Tetragonal LuNa2GaS4 from first principles

LuNa2GaS4 was modelled from ScAg2GaS4 (I-4) by replacing Sc by Lu, then replacing Ag by Na.

Method
Our DFT code relaxed the cell in HSE06, with our DFT code's soft PAW datasets, plane waves to 420 eV, Gaussian smearing of 0.02 eV, and energies, forces and stresses corrected to twice the k-points along each axis by r2SCAN's change. That geometry also served for SCAN (VASP). A copy was also relaxed with r2SCAN (our DFT code) and the machine-learned potential PET-OMat-S.

Computing times, on virtual CPUs of a shared AMD EPYC server
Method | k-points | One run
HSE06 (our DFT code) | 4×4×4 | 68 s on 2 CPUs
r2SCAN (our DFT code) | 6×6×6 | 68 s on 1 CPU
SCAN (VASP) | 6×6×6 | not given
MVS (VASP) | 6×6×6 | not given
DD-RSH-CAM (VASP) | 4×4×4 | not given
PET-OMat-S | n/a | under 1 s on 1 CPU
One run is the wall time to compute the 8-atom cell from scratch, at fixed geometry with those k-points, plus any analysis of its bands, orbitals and charges, which differs between methods. One run of DD-RSH-CAM (VASP) leaves out the run for its permittivity. Semilocal runs correct the energies, forces and stresses of HSE06 (our DFT code) for a coarse k-mesh, and a single run's time leaves them out.

The cell's proportions changed by 31% as it relaxed. The formation energy's elemental references include the S8 molecule.

Properties
Band gap (eV): HSE06 gives 4.21, r2SCAN gives 3.49, SCAN gives 3.42
Formation energy (eV/atom): HSE06 gives −1.408, r2SCAN gives −1.479, PET-OMat-S gives −1.273
Volume per atom (Å³): HSE06 gives 26.25, r2SCAN gives 25.81, PET-OMat-S gives 26.52
Bulk modulus (GPa): PET-OMat-S gives 30
Harmonic-mean electron mass (m_e): r2SCAN gives 0.720
Shear modulus (GPa): PET-OMat-S gives 8
Debye temperature from elasticity (K): PET-OMat-S gives 178

In HSE06 the gap is indirect.

Stability
At 0 K, HSE06 finds no imaginary vibration at the zone centre.

Structure
{"space_group": "I-4 (No. 82)", "abc_angstrom": [6.339, 6.339, 10.45], "angles": [90, 90, 90], "sites": [["S", "8g", 0.2012, 0.2723, 0.3683], ["Lu", "2b", 0, 0, 0.5], ["Ga", "2c", 0, 0.5, 0.25], ["Na", "2a", 0, 0, 0], ["Na", "2d", 0.5, 0, 0.25]]}

Na has 4 S at 2.75 to 2.85 Å; Lu has 4 S at 2.55 Å; Ga has 4 S at 2.29 Å.